Relaxed structures: CoNiSi4

One point defect at a time was put into CoNiSi4: Si-on-Ni antisite; Co-on-Ni antisite; Co interstitial. The perfect cell has 24 atoms. Its lattice was held, and the atoms relaxed.

A neutral Co-on-Ni antisite in CoNiSi4 (R-3m), 24-atom cell, relaxed in PBEsol (VASP):
{"group": "R-3m", "cell": {"a": 7.542, "c": 18.486}, "sites": [["Co", "3a", 0, 0, 0], ["Co", "3b", 0, 0, 0.5], ["Co", "9d", 0, 0.5, 0.5], ["Ni", "9e", 0, 0.5, 0], ["Si", "6c", 0, 0, 0.1253], ["Si", "6c", 0, 0, 0.3764], ["Si", "18h", 0.001, 0.5005, 0.8733], ["Si", "18h", 0.0038, 0.5019, 0.6237]]}
